Computed properties of LiHfPtIn (F-43m)

LiHfPtIn was modelled from LiHfPtAl (F-43m) by replacing Al by In.

How was it computed?
The geometry is from r2SCAN (VASP, 520 eV cutoff) under symmetry constraints. Values from the hybrid HSE06 (VASP) follow a separate relaxation.

Computing times, on virtual CPUs of a shared Intel Xeon server
Method | k-points | One run
r2SCAN (VASP) | 8×8×8 | not given
TASK (GPAW) | 8×8×8 | 46 s on 2 CPUs
r2SCAN+rVV10 (VASP) | 8×8×8 | not given
DD-RSH-CAM (VASP) | 5×5×5 | not given
HSE06 (VASP) | 4×4×4 | not given
One run is the wall time to compute the 4-atom cell from scratch, at fixed geometry with those k-points, plus any analysis of its bands, orbitals and charges, which differs between methods. One run of DD-RSH-CAM (VASP) leaves out the run for its permittivity. Semilocal runs correct the energies, forces and stresses of HSE06 (VASP) for a coarse k-mesh, and a single run's time leaves them out.

Spin-orbit coupling is left out of the gap, though the crystal holds Pt. A mobility here is the drift mobility that phonons alone allow, with no impurities, defects or alloy disorder; a Hall mobility can be 0.6 to 2 times that. It is from the Boltzmann equation at the r2SCAN geometry, with bands fitted to a separate HSE06 run and spin–orbit coupling added. The phonons and couplings are PBEsol's, as the program for them takes no meta-GGA. The phonons are adjusted to match the speeds of sound and zone-centre vibrations of r2SCAN (VASP), and PBEsol's permittivity is lowered by a rule tuned to measured ones. In tests with r2SCAN the mobility was 0.7 to 1.2 times the highest measured one for the purest crystals (Si, Ge, GaAs and InP). Across 33 crystals this ratio was typically 1.3, as it was with PBEsol, and between 0.8 and 5 in four cases out of five. A change of under about 10% can be numerical. The HSE06 k-mesh is coarse, which can put its gap about 0.05 eV off.

Where are the atoms?
Cubic, F-43m (No. 216), with a = 6.462 Å
Li 4a (0, 0, 0)
In 4d (1/4, 1/4, 3/4)
Hf 4c (1/4, 1/4, 1/4)
Pt 4b (0, 0, 1/2)

What does the calculation predict?
Band gap (eV): r2SCAN gives 1.25, HSE06 gives 1.45
Formation energy (eV/atom): r2SCAN gives −0.841, HSE06 gives −0.885
Volume per atom (Å³): r2SCAN gives 16.87, HSE06 gives 16.78
Electron mobility at 300 K (mean over directions), in cm²/(V s): r2SCAN gives 36.2

In r2SCAN the gap is indirect; the valence edge is mainly Hf d and Pt p; the conduction edge is mainly Pt d and Hf d.

What is known of its stability?
At 0 K, r2SCAN finds no imaginary vibration at the zone centre.